Relaxed structures: TaRe2S5Se

A uniaxial stress strained a sheet of TaRe2S5Se in its plane, at right angles to a shortest lattice vector. Positive strain is tensile. The atoms and the rest of the lattice relaxed, so that the only stress is the imposed one.

A sheet of TaRe2S5Se, -1.2% uniaxial strain in its plane, at right angles to a shortest lattice vector, relaxed in PBE (VASP):
9
Lattice="0 3.2345 0 -8.3961 -1.6172 0 0 0 16.287" pbc="T T F"
Se -3.741 0 6.552
S -0.933 1.617 6.617
S -6.531 1.617 6.666
Re -5.673 0 8.205
Ta -0.008 0 8.234
Re -2.702 1.617 8.211
S -3.742 0 9.661
S -6.495 1.617 9.768
S -0.961 1.617 9.839

A sheet of TaRe2S5Se, +1.2% uniaxial strain in its plane, at right angles to a shortest lattice vector, relaxed in PBE (VASP):
9
Lattice="0 3.2057 0 -8.6 -1.6029 0 0 0 16.287" pbc="T T F"
Se -3.839 0 6.574
S -0.954 1.603 6.626
S -6.696 1.603 6.666
Re -5.82 0 8.204
Ta -8.593 1.603 8.233
Re -2.749 1.603 8.212
S -3.839 0 9.643
S -6.661 1.603 9.767
S -0.981 1.603 9.828

A sheet of TaRe2S5Se, +2.4% uniaxial strain in its plane, at right angles to a shortest lattice vector, relaxed in PBE (VASP):
9
Lattice="0 3.1936 0 -8.702 -1.5968 0 0 0 16.287" pbc="T T F"
Se -3.887 0 6.584
S -0.965 1.597 6.632
S -6.778 1.597 6.668
Re -5.893 0 8.204
Ta -8.689 1.597 8.233
Re -2.774 1.597 8.212
S -3.887 0 9.633
S -6.744 1.597 9.766
S -0.992 1.597 9.821

A sheet of TaRe2S5Se, +2.4% uniaxial strain in its plane, at right angles to a shortest lattice vector, other dimensions held, relaxed in PBE (VASP):
9
Lattice="0 3.2185 0 -8.702 -1.6093 0 0 0 16.287" pbc="T T F"
Se -3.886 0 6.587
S -0.965 1.609 6.638
S -6.776 1.609 6.675
Re -5.891 0 8.204
Ta -8.691 1.609 8.233
Re -2.78 1.609 8.211
S -3.885 0 9.631
S -6.742 1.609 9.759
S -0.993 1.609 9.816
